Relaxed structures: ZrSiC2

One point defect at a time was put into strained ZrSiC2: C vacancy (next to 1 Si); C-on-Zr antisite. The perfect cell has 28 atoms. Its lattice was held, and the atoms relaxed.

ZrSiC2 (R3m), under +3.6% of biaxial strain in the (0001) plane (on the ordered crystal's own axes), relaxed in PBEsol (Quantum ESPRESSO):
{"group": "R3m", "cell": {"a": 3.402, "c": 16.532}, "sites": [["C", "3a", 0, 0, 0.0088], ["C", "3a", 0, 0, 0.4904], ["Si", "3a", 0, 0, 0.3762], ["Zr", "3a", 0, 0, 0.8746]]}

A neutral C vacancy (next to 1 Si) in ZrSiC2 (R3m), under +3.6% of biaxial strain in the (0001) plane (on the ordered crystal's own axes), 28-atom cell, relaxed in PBEsol (Quantum ESPRESSO):
{"group": "R3", "cell": {"a": 9.001, "c": 16.532}, "sites": [["C", "3a", 0, 0, 0.5829], ["C", "9b", 0.0478, 0.8075, 0.2461], ["C", "9b", 0.0569, 0.8082, 0.7296], ["C", "9b", 0.1367, 0.4228, 0.5824], ["C", "9b", 0.1424, 0.4258, 0.0637], ["Si", "3a", 0, 0, 0.9202], ["Si", "9b", 0.0487, 0.8106, 0.6154], ["Si", "9b", 0.1419, 0.4284, 0.949], ["Zr", "3a", 0, 0, 0.448], ["Zr", "9b", 0.0485, 0.8192, 0.112], ["Zr", "9b", 0.1515, 0.4321, 0.4476]]}

A neutral C-on-Zr antisite in ZrSiC2 (R3m), under +3.6% of biaxial strain in the (0001) plane (on the ordered crystal's own axes), 28-atom cell, relaxed in PBEsol (Quantum ESPRESSO):
{"group": "R3", "cell": {"a": 9.001, "c": 16.532}, "sites": [["C", "3a", 0, 0, 0.0188], ["C", "3a", 0, 0, 0.4949], ["C", "3a", 0, 0, 0.8279], ["C", "9b", 0.0488, 0.8045, 0.6729], ["C", "9b", 0.0599, 0.8165, 0.1632], ["C", "9b", 0.1366, 0.4264, 0.0136], ["C", "9b", 0.1781, 0.0287, 0.8233], ["Si", "3a", 0, 0, 0.3802], ["Si", "9b", 0.0496, 0.8186, 0.0456], ["Si", "9b", 0.1479, 0.4346, 0.3746], ["Zr", "9b", 0.0607, 0.81, 0.5388], ["Zr", "9b", 0.1449, 0.4154, 0.8773]]}
